Relaxed structures: La2O2Se

A uniaxial stress strained La2O2Se along [0001]. Positive strain is tensile. The atoms and the rest of the lattice relaxed, so that the only stress is the imposed one.

La2O2Se (P-3m1), -2% uniaxial strain along [0001], relaxed in PBEsol (Quantum ESPRESSO):
{"group": "P-3m1", "cell": {"a": 4.075, "c": 6.955}, "sites": [["La", "2d", "1/3", "2/3", 0.2867], ["O", "2d", "1/3", "2/3", 0.626], ["Se", "1a", 0, 0, 0]]}

La2O2Se (P-3m1), -1% uniaxial strain along [0001], relaxed in PBEsol (Quantum ESPRESSO):
{"group": "P-3m1", "cell": {"a": 4.062, "c": 7.026}, "sites": [["La", "2d", "1/3", "2/3", 0.2871], ["O", "2d", "1/3", "2/3", 0.6253], ["Se", "1a", 0, 0, 0]]}

La2O2Se (P-3m1), +1% uniaxial strain along [0001], relaxed in PBEsol (Quantum ESPRESSO):
{"group": "P-3m1", "cell": {"a": 4.039, "c": 7.168}, "sites": [["La", "2d", "1/3", "2/3", 0.288], ["O", "2d", "1/3", "2/3", 0.624], ["Se", "1a", 0, 0, 0]]}

La2O2Se (P-3m1), +2% uniaxial strain along [0001], relaxed in PBEsol (Quantum ESPRESSO):
{"group": "P-3m1", "cell": {"a": 4.028, "c": 7.239}, "sites": [["La", "2d", "1/3", "2/3", 0.2883], ["O", "2d", "1/3", "2/3", 0.6235], ["Se", "1a", 0, 0, 0]]}

La2O2Se (P-3m1), +2% uniaxial strain along [0001], other dimensions held, relaxed in PBEsol (Quantum ESPRESSO):
{"group": "P-3m1", "cell": {"a": 4.05, "c": 7.239}, "sites": [["La", "2d", "1/3", "2/3", 0.2888], ["O", "2d", "1/3", "2/3", 0.6232], ["Se", "1a", 0, 0, 0]]}
